Relaxed structures: Fe

Biaxial strain was applied to pure Fe in the (001) plane. Positive strain is tensile. The atoms and the rest of the lattice relaxed, so that the only stress is the imposed one.

Fe (Im-3m), -2% biaxial strain in the (001) plane, spin-polarized, relaxed in PBE (VASP):
{"group": "I4/mmm", "cell": {"a": 2.774, "c": 2.896}, "sites": [["Fe", "2a", 0, 0, 0]]}

Fe (Im-3m), -1% biaxial strain in the (001) plane, spin-polarized, relaxed in PBE (VASP):
{"group": "I4/mmm", "cell": {"a": 2.803, "c": 2.861}, "sites": [["Fe", "2a", 0, 0, 0]]}

Fe (Im-3m), +1% biaxial strain in the (001) plane, spin-polarized, relaxed in PBE (VASP):
{"group": "I4/mmm", "cell": {"a": 2.859, "c": 2.803}, "sites": [["Fe", "2a", 0, 0, 0]]}

Fe (Im-3m), +2% biaxial strain in the (001) plane, spin-polarized, relaxed in PBE (VASP):
{"group": "I4/mmm", "cell": {"a": 2.888, "c": 2.776}, "sites": [["Fe", "2a", 0, 0, 0]]}

Fe (Im-3m), +2% biaxial strain in the (001) plane, spin-polarized, relaxed in LDA (Quantum ESPRESSO):
{"group": "I4/mmm", "cell": {"a": 2.809, "c": 2.699}, "sites": [["Fe", "2a", 0, 0, 0]]}

Fe (Im-3m), +2% biaxial strain in the (001) plane, other dimensions held, spin-polarized, relaxed in PBE (VASP):
{"group": "I4/mmm", "cell": {"a": 2.888, "c": 2.831}, "sites": [["Fe", "2a", 0, 0, 0]]}
